Relaxed structures: Os2P2NCl

Films of Os2P2NCl with (010) faces were cut to different thicknesses. Each has the bulk's composition, and bare surfaces. Indices refer to the conventional cell of the ordered crystal (Pc). The in-plane lattice was held at the bulk's, and all atoms relaxed.

The (010) surface of Os2P2NCl (Pc), 5.6 Å film, relaxed in LDA (VASP):
12
Lattice="5.5924 0.0002 0 -1.9076 5.2295 0 0 0 17.2093" pbc="T T F"
Cl 2.175 2.252 5.66
P -0.568 4.371 7.414
Os 2.879 3.579 7.523
P 4.668 0.577 7.587
Os 1.1 1.458 7.711
N 0.8 3.452 7.763
N 3.596 3.452 9.447
Os 3.896 1.458 9.498
P 1.872 0.577 9.622
Os 0.083 3.579 9.686
P 2.228 4.372 9.796
Cl -0.621 2.252 11.549

The (010) surface of Os2P2NCl (Pc), 11.2 Å film, relaxed in LDA (VASP):
24
Lattice="5.5924 0.0002 0 -1.9076 5.2295 0 0 0 22.8065" pbc="T T F"
Cl 2.147 2.581 5.468
P -0.621 4.232 7.181
Os 1.132 1.356 7.278
Os 2.783 3.624 7.552
N 0.666 3.35 7.841
P 4.718 0.603 7.883
P 1.897 0.639 9.169
N 3.247 3.559 9.496
Os 3.852 1.49 9.821
Os -0.222 3.804 9.996
P 2.056 4.382 10.577
Cl 0.453 1.76 10.752
Cl 3.249 1.76 12.054
P -0.74 4.382 12.229
Os 2.575 3.804 12.811
Os 1.056 1.49 12.985
N 0.451 3.558 13.31
P 4.693 0.639 13.637
P 1.922 0.603 14.923
N 3.463 3.35 14.965
Os -0.013 3.624 15.254
Os 3.928 1.356 15.529
P 2.175 4.232 15.626
Cl -0.649 2.58 17.338

The (010) surface of Os2P2NCl (Pc), 16.8 Å film, relaxed in LDA (VASP):
36
Lattice="5.5924 0.0002 0 -1.9076 5.2295 0 0 0 28.4037" pbc="T T F"
Cl 2.11 2.598 5.469
P -0.642 4.225 7.181
Os 1.113 1.349 7.272
Os 2.76 3.618 7.567
P 4.697 0.6 7.874
N 0.644 3.347 7.861
P 1.881 0.634 9.167
N 3.224 3.569 9.504
Os 3.834 1.502 9.815
Os -0.241 3.799 9.994
P 2.03 4.391 10.611
Cl 0.437 1.76 10.696
Cl 3.251 1.81 12.043
P -0.716 4.344 12.29
Os 1.092 1.489 12.897
Os 2.56 3.822 12.863
N 0.43 3.507 13.412
P 4.699 0.702 13.607
P 1.903 0.702 14.796
N 3.226 3.507 14.992
Os 3.888 1.489 15.507
Os -0.237 3.822 15.541
P 2.08 4.344 16.113
Cl 0.455 1.81 16.361
Cl 3.233 1.76 17.708
P -0.767 4.39 17.793
Os 2.555 3.799 18.41
Os 1.038 1.502 18.589
N 0.428 3.569 18.9
P 4.678 0.635 19.237
P 1.901 0.6 20.53
N 3.44 3.347 20.543
Os -0.036 3.618 20.836
Os 3.909 1.349 21.131
P 2.154 4.225 21.223
Cl -0.687 2.598 22.934
